Relaxed structures: LiAlC

In LiAlC, every Al atom was replaced by Ga, In or Tl. Each began in the structure of LiAlC, and the atoms and the lattice relaxed within its symmetry.

LiAlC (F-43m), relaxed in PBEsol+D3(BJ) (GPAW):
{"group": "F-43m", "cell": {"a": 4.863}, "sites": [["Al", "4b", 0, 0, 0.5], ["C", "4c", 0.25, 0.25, 0.25], ["Li", "4a", 0, 0, 0]]}

LiAlC (F-43m), relaxed in TM (VASP):
{"group": "F-43m", "cell": {"a": 4.872}, "sites": [["Al", "4b", 0, 0, 0.5], ["C", "4c", 0.25, 0.25, 0.25], ["Li", "4a", 0, 0, 0]]}

LiAlC (F-43m), relaxed in MS2 (GPAW):
{"group": "F-43m", "cell": {"a": 4.899}, "sites": [["Al", "4b", 0, 0, 0.5], ["C", "4c", 0.25, 0.25, 0.25], ["Li", "4a", 0, 0, 0]]}

LiGaC (F-43m), relaxed in r2SCAN (VASP):
{"group": "F-43m", "cell": {"a": 4.951}, "sites": [["C", "4c", 0.25, 0.25, 0.25], ["Ga", "4b", 0, 0, 0.5], ["Li", "4a", 0, 0, 0]]}

LiGaC (F-43m), relaxed in PBEsol (Quantum ESPRESSO):
{"group": "F-43m", "cell": {"a": 4.933}, "sites": [["C", "4c", 0.25, 0.25, 0.25], ["Ga", "4b", 0, 0, 0.5], ["Li", "4a", 0, 0, 0]]}

LiGaC (F-43m), relaxed in PBEsol+D3(BJ) (GPAW):
{"group": "F-43m", "cell": {"a": 4.938}, "sites": [["C", "4c", 0.25, 0.25, 0.25], ["Ga", "4b", 0, 0, 0.5], ["Li", "4a", 0, 0, 0]]}

LiGaC (F-43m), relaxed in TM (VASP):
{"group": "F-43m", "cell": {"a": 4.931}, "sites": [["C", "4c", 0.25, 0.25, 0.25], ["Ga", "4b", 0, 0, 0.5], ["Li", "4a", 0, 0, 0]]}

LiGaC (F-43m), relaxed in MS2 (GPAW):
{"group": "F-43m", "cell": {"a": 4.985}, "sites": [["C", "4c", 0.25, 0.25, 0.25], ["Ga", "4b", 0, 0, 0.5], ["Li", "4a", 0, 0, 0]]}

LiInC (F-43m), relaxed in PBEsol (Quantum ESPRESSO):
{"group": "F-43m", "cell": {"a": 5.356}, "sites": [["C", "4c", 0.25, 0.25, 0.25], ["In", "4b", 0, 0, 0.5], ["Li", "4a", 0, 0, 0]]}

LiInC (F-43m), relaxed in PBEsol+D3(BJ) (GPAW):
{"group": "F-43m", "cell": {"a": 5.298}, "sites": [["C", "4c", 0.25, 0.25, 0.25], ["In", "4b", 0, 0, 0.5], ["Li", "4a", 0, 0, 0]]}

LiInC (F-43m), relaxed in TM (VASP):
{"group": "F-43m", "cell": {"a": 5.352}, "sites": [["C", "4c", 0.25, 0.25, 0.25], ["In", "4b", 0, 0, 0.5], ["Li", "4a", 0, 0, 0]]}

LiInC (F-43m), relaxed in MS2 (GPAW):
{"group": "F-43m", "cell": {"a": 5.371}, "sites": [["C", "4c", 0.25, 0.25, 0.25], ["In", "4b", 0, 0, 0.5], ["Li", "4a", 0, 0, 0]]}

LiTlC (F-43m), relaxed in PBEsol+D3(BJ) (GPAW):
{"group": "F-43m", "cell": {"a": 5.446}, "sites": [["C", "4c", 0.25, 0.25, 0.25], ["Li", "4a", 0, 0, 0], ["Tl", "4b", 0, 0, 0.5]]}

LiTlC (F-43m), relaxed in TM (VASP):
{"group": "F-43m", "cell": {"a": 5.522}, "sites": [["C", "4c", 0.25, 0.25, 0.25], ["Li", "4a", 0, 0, 0], ["Tl", "4b", 0, 0, 0.5]]}

LiTlC (F-43m), relaxed in MS2 (GPAW):
{"group": "F-43m", "cell": {"a": 5.529}, "sites": [["C", "4c", 0.25, 0.25, 0.25], ["Li", "4a", 0, 0, 0], ["Tl", "4b", 0, 0, 0.5]]}

LiGaC (F-43m), held on the lattice of LiAlC, relaxed in PBEsol+D3(BJ) (GPAW):
{"group": "F-43m", "cell": {"a": 4.863}, "sites": [["C", "4c", 0.25, 0.25, 0.25], ["Ga", "4b", 0, 0, 0.5], ["Li", "4a", 0, 0, 0]]}

LiGaC (F-43m), held on the lattice of LiAlC, relaxed in TM (VASP):
{"group": "F-43m", "cell": {"a": 4.872}, "sites": [["C", "4c", 0.25, 0.25, 0.25], ["Ga", "4b", 0, 0, 0.5], ["Li", "4a", 0, 0, 0]]}

LiGaC (F-43m), held on the lattice of LiAlC, relaxed in MS2 (GPAW):
{"group": "F-43m", "cell": {"a": 4.899}, "sites": [["C", "4c", 0.25, 0.25, 0.25], ["Ga", "4b", 0, 0, 0.5], ["Li", "4a", 0, 0, 0]]}
